W3FeB8 (P3m1)

W3FeB8 was built from W3MoB8 (P3m1; itself made from WB2 by substitution) by replacing Mo by Fe.

Method
GPAW relaxed the cell in PBE, with GPAW's PBE PAW data sets, plane waves to 550 eV, Gaussian smearing of 0.1 eV. That geometry also served for r2SCAN (VASP). A copy was also relaxed with the machine-learned potential SevenNet-l3i5.

Computing times, on virtual CPUs of a shared server
Method | k-points | One run
PBE (GPAW) | 12×12×2 | 1.9 min on 6 CPUs
r2SCAN (VASP) | 12×12×2 | not given
SevenNet-l3i5 | n/a | 1.4 s on 1 CPU
One run is the wall time to compute the 12-atom cell from scratch, at fixed geometry with those k-points, plus any analysis of its bands, orbitals and charges, which differs between methods.

The spins were started parallel, and another order may lie lower.

Properties
Method | Formation energy (eV/atom) | Spin moment per atom (μB) | Volume per atom (Å³) | Bulk modulus (GPa)
PBE | −0.310 | 0.11 | 8.88 | n/a
SevenNet-l3i5 | −0.314 | n/a | 8.96 | 325
r2SCAN | n/a | 0.13 | n/a | n/a

It has no band gap in PBE, and the states at the Fermi level are mainly W d and Fe d.

Stability
At 0 K, SevenNet-l3i5 finds it unstable, with imaginary vibration in a supercell of 48 atoms (down to 146i cm⁻¹).

Structure
data_W3FeB8
_symmetry_space_group_name_H-M 'P3m1'
_symmetry_Int_Tables_number 156
_cell_length_a 3.002
_cell_length_b 3.002
_cell_length_c 13.646
_cell_angle_alpha 90
_cell_angle_beta 90
_cell_angle_gamma 120
loop_
_atom_site_label
_atom_site_fract_x
_atom_site_fract_y
_atom_site_fract_z
B1 0.3333 0.6667 0.487
B2 0.6667 0.3333 0.5345
B3 0 0 0.7381
B4 0.3333 0.6667 0.0193
B5 0.6667 0.3333 0.7386
B6 0.6667 0.3333 0.9727
B7 0.3333 0.6667 0.2537
B8 0 0 0.2535
Fe1 0.3333 0.6667 0.6376
W1 0.3333 0.6667 0.8563
W2 0.6667 0.3333 0.3734
W3 0.6667 0.3333 0.1354